Relaxed structures: Ta4MnS8

Shear strain was applied to Ta4MnS8 between [1-100] and [11-20]. The strain is the decrease of the right angle between them, in hundredths of a radian. Indices refer to the conventional cell of the ordered crystal (P63/mmc). Only the atoms relaxed in the strained cells.

Ta4MnS8 (P63/mmc), spin-polarized, not the ground state, relaxed in PBEsol:
{"group": "P6_3/mmc", "cell": {"a": 6.584, "c": 11.927}, "sites": [["Mn", "2a", 0, 0, 0], ["S", "4f", "1/3", "2/3", 0.1151], ["S", "12k", 0.1683, 0.3367, 0.6201], ["Ta", "2b", 0, 0, 0.25], ["Ta", "6h", 0.0124, 0.5062, 0.25]]}

Ta4MnS8 (P63/mmc), +1.5% shear strain between [1-100] and [11-20], spin-polarized, not the ground state, relaxed in PBEsol:
{"group": "P2_1/m", "cell": {"a": 6.541, "b": 11.927, "c": 6.584, "beta": 119.35}, "sites": [["Mn", "2a", 0, 0, 0], ["S", "4f", 0.1679, 0.1199, 0.3371], ["S", "4f", 0.1689, 0.1202, 0.8325], ["S", "4f", 0.3333, 0.615, 0.6651], ["S", "4f", 0.3366, 0.62, 0.167], ["Ta", "2e", 0.0001, 0.25, 0.0019], ["Ta", "2e", 0.0124, 0.75, 0.5046], ["Ta", "2e", 0.4932, 0.75, 0.9848], ["Ta", "2e", 0.4944, 0.75, 0.504]]}

Ta4MnS8 (P63/mmc), +3% shear strain between [1-100] and [11-20], spin-polarized, not the ground state, relaxed in PBEsol:
{"group": "P2_1/m", "cell": {"a": 6.498, "b": 11.927, "c": 6.585, "beta": 118.71}, "sites": [["Mn", "2a", 0, 0, 0], ["S", "4f", 0.1678, 0.1198, 0.3377], ["S", "4f", 0.1697, 0.1203, 0.8335], ["S", "4f", 0.3331, 0.6151, 0.6635], ["S", "4f", 0.3361, 0.6201, 0.1654], ["Ta", "2e", 0.0004, 0.25, 0.004], ["Ta", "2e", 0.0121, 0.75, 0.5029], ["Ta", "2e", 0.4923, 0.75, 0.982], ["Ta", "2e", 0.4948, 0.75, 0.5017]]}

Ta4MnS8 (P63/mmc), +4.5% shear strain between [1-100] and [11-20], spin-polarized, not the ground state, relaxed in PBEsol:
{"group": "P2_1/m", "cell": {"a": 6.456, "b": 11.927, "c": 6.585, "beta": 118.05}, "sites": [["Mn", "2a", 0, 0, 0], ["S", "4f", 0.1675, 0.1197, 0.3381], ["S", "4f", 0.1704, 0.1205, 0.8342], ["S", "4f", 0.333, 0.6151, 0.6621], ["S", "4f", 0.3358, 0.62, 0.1641], ["Ta", "2e", 0.0007, 0.25, 0.0058], ["Ta", "2e", 0.012, 0.75, 0.5016], ["Ta", "2e", 0.4916, 0.75, 0.9795], ["Ta", "2e", 0.4953, 0.75, 0.4997]]}
